Crystal record: Cu3TaAs2I2 (Cc)

Cu3TaAs2I2 was derived from Cu3TaAs2I2 (Cmm2; itself made from Cu3VTe4 by substitution) by rearranging the As and I atoms into a pattern of space group Cc.

How was it computed?
The geometry is from PBEsol (VASP, 500 eV cutoff) under symmetry constraints. Values from the machine-learned potential PET-OMat-S follow a separate relaxation.

Computing times, on virtual CPUs of a shared server
Method | k-points | One run
PBEsol (VASP) | 5×5×5 | 3.6 min on 16 CPUs
PET-OMat-S | n/a | under 1 s on 1 CPU
One run is the wall time to compute the 16-atom cell from scratch, at fixed geometry with those k-points, plus any analysis of its bands, orbitals and charges, which differs between methods.

Spin-orbit coupling is left out of the properties listed below, though the crystal holds I. The formation energy's elemental references include the I2 molecule. In PBEsol, the conduction edge lies off the points of symmetry and was only roughly located, which at times puts the electron mass 10% or more off.

Where are the atoms?
The crystal is monoclinic, Cc (No. 9), with a = 13.956 Å, b = 8.213 Å, c = 8.103 Å, β = 124.9°. Its sites are Cu 4a (0.2644, 0.489, 0.259), 4a (0.2335, 0.020, 0.235), 4a (0.0020, 0.223, 0.234); As 4a (0.1285, 0.266, 0.130), 4a (0.3750, 0.496, 0.118); I 4a (0.1140, 0.246, 0.637), 4a (0.3819, 0.013, 0.136); Ta 4a (0.2507, 0.738, 0.001).

What does the calculation predict?
Band gap (eV): PBEsol gives 0.43
Formation energy (eV/atom): PBEsol gives −0.081, PET-OMat-S gives −0.079
Volume per atom (Å³): PBEsol gives 23.80, PET-OMat-S gives 25.40
Bulk modulus (GPa): PET-OMat-S gives 24
Harmonic-mean electron mass (m_e): PBEsol gives 1.276
Harmonic-mean hole mass (m_e): PBEsol gives 0.56

In PBEsol the gap is indirect; the valence edge is mainly Cu d and As p.

What is known of its stability?
At 0 K, PET-OMat-S finds no imaginary vibration at the zone centre. In PBEsol another ordering, of space group Cmm2, lies 4 meV/atom lower.